Crystal record: Co5NiSi6 (C2/m)

The starting structure is that of CoSi (Pm-3m), with 1/6 of the Co replaced by Ni in one ordered arrangement.

Structure relaxed by PBEsol in the program VASP. Also run on that structure: r2SCAN (VASP). Relaxed separately: the machine-learned potential MACE-MPA-0.

Computing times, on virtual CPUs of a shared Intel Xeon server
Method | k-points | One run
PBEsol (VASP) | 8×8×8 | 4 min on 8 CPUs
r2SCAN (VASP) | 8×8×8 | 11 min on 16 CPUs
MACE-MPA-0 | n/a | under 1 s on 1 CPU
One run is the wall time to compute the 12-atom cell from scratch, at fixed geometry with those k-points, plus any analysis of its bands, orbitals and charges, which differs between methods.

The density of states is a broadened average over interpolated bands, and can be 20% or more from the value at the Fermi level itself. The spins were started parallel, and another order may lie lower.

Formation energy (eV/atom): PBEsol gives −0.513, MACE-MPA-0 gives −0.399
Spin moment per atom (μB): PBEsol gives 0.10, r2SCAN gives 0.27
Volume per atom (Å³): PBEsol gives 10.48, MACE-MPA-0 gives 10.54
Bulk modulus (GPa): MACE-MPA-0 gives 249
Density of states within 0.4 eV of E_F (states/eV per atom): PBEsol gives 0.67, r2SCAN gives 0.40

It has no band gap in PBEsol, and the states at the Fermi level are mainly Co d.

At 0 K, MACE-MPA-0 finds no imaginary vibration in a supercell of 24 atoms.

The crystal is monoclinic (C2/m). Its primitive cell in extended XYZ format, in Å:
12
Lattice="0 -3.9027 0 -5.8597 1.9513 -0.0015 -1.9547 1.9513 -5.4983" pbc="T T T"
Si -1.96 -1.951 -4.122
Si -5.859 1.951 -4.123
Si -5.854 1.951 -1.378
Si -3.904 0 -4.114
Si -3.91 0 -1.386
Si -1.955 -1.951 -1.377
Co -3.933 1.951 -5.492
Co -1.939 0 -2.717
Co -3.881 -1.951 -0.008
Co -5.875 0 -2.783
Co -3.907 1.951 -2.75
Ni 0 -1.951 0